Magnetic moments of MnCu4Ni3O8 (R-3m)

The starting structure is that of Li4MnNi3O8 (R-3m), with Li replaced by Cu.

VASP relaxed the atoms and the lattice in PBE+U, with PBE PAW potentials (O, Mn_pv, Ni_pv, Cu), a 520 eV cutoff, Gaussian smearing of 0.05 eV, U = 3.9 eV on Mn d, U = 6.2 eV on Ni d and 5×5×5 k-points along the computed cell's own vectors. r2SCAN was run once at that geometry, with no U, from the same starting spins. The spins are collinear and spin–orbit coupling is left out, so no moment has an orbital part. An atom's moment is the part within a sphere round it, so the atoms' moments needn't add up to the cell's. In a test, such moments on V to Ni lay typically 0.2 to 0.4 μB from measured ordered moments. In a test, a search of spin orders like the one below ended with antiparallel spins for three in four known antiferromagnets, and with parallel ones for seven in eight ferromagnets.

Computing times, on virtual CPUs of a shared Intel Xeon server
Method | k-points | Work | Runs | Total CPU time
PBE+U (VASP) | 5×5×5 | 1 cell of 16 atoms, relaxed | 12 | 9.1 h
r2SCAN (VASP) | 5×5×5 | 1 cell of 16 atoms, fixed geometry | 1 | 39 min
A total includes any relaxation, mostly from another method's geometry, and further runs for band edges, spin states, other properties or references, whose cells and meshes can differ.

A machine-learned potential finds that the relaxed structure, once disturbed, distorts and gains about 73 meV per atom or more. In a metal, r2SCAN tends to overstate moments. The PBE+U formation energy is against the pure elements, each relaxed by the same method but with no U on Mn or Ni. It includes the fitted corrections of Wang et al. (2021) that the Materials Project uses: −0.687 eV for each O, −1.668 eV for each Mn and −2.541 eV for each Ni. In a test on known compounds, such values lay typically 0.05 eV per atom from measured enthalpies, and over 0.18 in one case of ten. It doesn't show whether the crystal is stable against other compounds.

The crystal is trigonal (R-3m). Its 16-atom cell in POSCAR format:
MnCu4Ni3O8
1.0
3.0166 1.7416 4.9352
-3.0166 1.7416 4.9352
0 -3.4833 4.9352
O Mn Ni Cu
8 1 3 4
Direct
0.2394 0.749 0.749
0.7606 0.251 0.251
0.749 0.749 0.2394
0.251 0.251 0.7606
0.75 0.75 0.75
0.25 0.25 0.25
0.749 0.2394 0.749
0.251 0.7606 0.251
0.5 0.5 0.5
0.5 0 0
0 0 0.5
0 0.5 0
0 0.5 0.5
0.5 0.5 0
0 0 0
0.5 0 0.5

Spin moments in μB, in the same order of atoms:
PBE+U: −0.09 −0.09 −0.09 −0.09 −0.08 −0.08 −0.09 −0.09 4.32 1.72 1.72 1.72 −0.46 −0.46 −0.54 −0.46
r2SCAN: −0.02 −0.02 −0.02 −0.02 −0.02 −0.02 −0.02 −0.02 4.08 1.54 1.54 1.54 −0.41 −0.41 −0.52 −0.41

Net spin moment of the 16-atom cell: PBE+U gives 7.00 μB, r2SCAN gives 7.00 μB
Formation energy: PBE+U gives −1.059 eV/atom
Volume: PBE+U gives 9.72 Å³ per atom

In PBE+U the state given has antiparallel spins that don't cancel, and no gap or one of under 0.1 eV. Its spins started with sizes of 5 μB on Mn, 1 μB on Ni and 1 μB on Cu. The crystal was first relaxed from a start with parallel spins, and two other patterns of signs were then tried at that geometry. The first state is the one given. The nearest other had antiparallel spins that don't cancel, with a net moment of 2.43 μB for this cell, and lay 3 meV per atom of Cu, Mn or Ni above it. So small a difference leaves the true order open. The relaxation kept the symmetry of the atoms and their starting spins. Any distortions of under 0.02 Å were then averaged out.